TaIr2 (I41/amd)

The starting structure is a calculated one from the Alexandria database (agm003211430).

The geometry is from r2SCAN (our DFT code, 500 eV cutoff) under symmetry constraints. Single-point runs followed with the hybrid HSE06 (our DFT code). Values from PBEsol (our DFT code) and the machine-learned potential PET-OMat-S follow a separate relaxation.

Computing times, on virtual CPUs of a shared AMD EPYC server
Method | k-points | One run
r2SCAN (our DFT code) | 8×8×8 | 1.8 min on 1 CPU
r2SCAN (VASP) | 8×8×8 | not given
PBEsol (our DFT code) | 8×8×8 | 62 s on 1 CPU
OFR2 (VASP) | 8×8×8 | not given
r2SCAN+SOC (our DFT code) | 8×8×8 | 2.5 min on 4 CPUs
HSE06 (our DFT code) | 8×8×8 | 57 s on 16 CPUs
HSE03 (our DFT code) | 8×8×8 | 68 s on 16 CPUs
PET-OMat-S | n/a | under 1 s on 1 CPU
One run is the wall time to compute the 12-atom cell from scratch, at fixed geometry with those k-points, plus any analysis of its bands, orbitals and charges, which differs between methods.

HSE06 tends to make a metal's bands too wide and its moments too large, so a GGA is often nearer to measurement. The density of states is a broadened average over interpolated bands, and can be 20% or more from the value at the Fermi level itself.

Formation energy (eV/atom): r2SCAN gives −0.716, PBEsol gives −0.655, PET-OMat-S gives −0.653
Volume per atom (Å³): r2SCAN gives 15.22, PBEsol gives 15.03, PET-OMat-S gives 15.51
Bulk modulus (GPa): PBEsol gives 331, PET-OMat-S gives 290
Density of states within 0.4 eV of E_F (states/eV per atom): r2SCAN gives 0.46, HSE06 gives 0.33, PBEsol gives 0.51
Shear modulus (GPa): PBEsol gives 158, PET-OMat-S gives 135
Debye temperature from elasticity (K): PBEsol gives 371, PET-OMat-S gives 345
Highest phonon at Γ (cm⁻¹): PBEsol gives 203, PET-OMat-S gives 196

It has no band gap in r2SCAN, and the states at the Fermi level are mainly Ir d and Ta d. It has none in HSE06 or HSE03 either.

At 0 K, PBEsol finds no imaginary vibration at the zone centre.

The crystal is tetragonal, I41/amd (No. 141, origin choice 1), with a = 3.893 Å, c = 24.098 Å. Its sites are Ta 8e (0, 0, 0.0782); Ir 8e (0, 0, 0.2497), 8e (0, 0, 0.4171).